PdAu5Cu8 (Cmmm)

PdAu5Cu8 was modelled from Au3Cu4 (I4/mmm) by replacing 16.7% of the Au by Pd in an ordered pattern.

Method
Structure relaxed by r2SCAN in the program VASP. Relaxed separately: PBEsol (VASP) and the machine-learned potential SevenNet-0.

Computing times, on virtual CPUs of a shared Intel Xeon server
Method | k-points | One run
r2SCAN (VASP) | 7×7×7 | 3.4 min on 16 CPUs
PBEsol (VASP) | 7×7×7 | 2.8 min on 6 CPUs
SevenNet-0 | n/a | under 1 s on 1 CPU
One run is the wall time to compute the 14-atom cell from scratch, at fixed geometry with those k-points, plus any analysis of its bands, orbitals and charges, which differs between methods.

The cell's proportions changed by 23% as it relaxed. A machine-learned potential finds that this structure, once disturbed, distorts and gains at least 9 meV per atom. The density of states is a broadened average over interpolated bands, and can be 20% or more from the value at the Fermi level itself.

Structure
data_PdAu5Cu8
_symmetry_space_group_name_H-M 'Cmmm'
_symmetry_Int_Tables_number 65
_cell_length_a 4.011
_cell_length_b 24.283
_cell_length_c 4.006
_cell_angle_alpha 90
_cell_angle_beta 90
_cell_angle_gamma 90
loop_
_atom_site_label
_atom_site_fract_x
_atom_site_fract_y
_atom_site_fract_z
Cu1 0 0.131 0
Cu2 0 0.3688 0.5
Cu3 0 0.4289 0
Cu4 0 0.0711 0.5
Pd1 0 0 0
Au1 0 0.5 0.5
Au2 0 0.2956 0
Au3 0 0.2043 0.5

Properties
Method | Formation energy (eV/atom) | Volume per atom (Å³) | Bulk modulus (GPa) | Density of states within 0.4 eV of E_F (states/eV per atom)
r2SCAN | −0.043 | 13.94 | n/a | 0.28
PBEsol | −0.042 | 13.63 | n/a | 0.29
SevenNet-0 | −0.033 | 14.44 | 136 | n/a

It has no band gap in r2SCAN.

Stability
At 0 K, SevenNet-0 finds no imaginary vibration in a supercell of 56 atoms.